Relaxed structures: InGaBN3

In InGaBN3, every In atom was replaced by Sc, Y or Sb. Each began in the structure of InGaBN3, and the atoms and the lattice relaxed within its symmetry.

YGaBN3 (Cm), held on the lattice of InGaBN3, relaxed in PBEsol (VASP):
{"group": "Cm", "cell": {"a": 10.214, "b": 3.034, "c": 4.46, "beta": 115.83}, "sites": [["B", "2a", 0.3381, 0, 0.321], ["Ga", "2a", 0.4913, 0.5, 0.9909], ["N", "2a", 0.185, 0, 0.0338], ["N", "2a", 0.3581, 0.5, 0.5323], ["N", "2a", 0.4582, 0, 0.2058], ["Y", "2a", 0.1692, 0.5, 0.6662]]}
